CaMgTa4O10 (Amm2)

This crystal was derived from MgV2O5 (Cmcm) by replacing 50% of the Mg by Ca in an ordered pattern, then replacing V by Ta.

We optimised the atoms and lattice with plane-wave r2SCAN in our DFT code, keeping the symmetry. For comparison we relaxed it with the hybrid HSE06 (our DFT code), PBEsol (our DFT code) and the machine-learned potential MACE-MPA-0.

Computing times, on virtual CPUs of a shared AMD EPYC server
Method | k-points | One run
r2SCAN (our DFT code) | 10×10×3 | 4.7 min on 1 CPU
r2SCAN (VASP) | 10×10×3 | not given
PBEsol (our DFT code) | 10×10×3 | 2.8 min on 1 CPU
r2SCAN+rVV10 (our DFT code) | 10×10×3 | 4.7 min on 4 CPUs
HLE17 (VASP) | 10×10×3 | not given
HSE06 (our DFT code) | 10×10×3 | 2 min on 12 CPUs
MACE-MPA-0 | n/a | under 1 s on 1 CPU
One run is the wall time to compute the 16-atom cell from scratch, at fixed geometry with those k-points, plus any analysis of its bands, orbitals and charges, which differs between methods.

A machine-learned potential finds that this structure, once disturbed, distorts and gains at least 36 meV per atom.

The crystal is orthorhombic (Amm2). Its primitive cell in POSCAR format:
CaMgTa4O10
1.0
1.9513 -5.2917 0
1.9513 5.2917 0
0 0 11.5424
O Ca Mg Ta
10 1 1 4
Direct
0.3127 0.6873 0.25
0.6771 0.3229 0.75
0.9414 0.0586 0.6346
0.0638 0.9362 0.3913
0.0638 0.9362 0.1087
0.9414 0.0586 0.8654
0.7741 0.2259 0.0908
0.2092 0.7908 0.8997
0.2092 0.7908 0.6003
0.7741 0.2259 0.4092
0.9235 0.0765 0.25
0.0885 0.9115 0.75
0.7805 0.2195 0.5955
0.23 0.77 0.4149
0.23 0.77 0.0851
0.7805 0.2195 0.9045

Property | r2SCAN | HSE06 | PBEsol | MACE-MPA-0
Band gap (eV) | 0.29 | 0.77 | 0.11 | n/a
Formation energy (eV/atom) | −2.706 | −2.565 | −2.547 | n/a
Volume per atom (Å³) | 14.90 | 14.94 | 14.83 | 15.09

At 0 K, MACE-MPA-0 finds it unstable, with imaginary vibration at the zone centre (down to 52i cm⁻¹).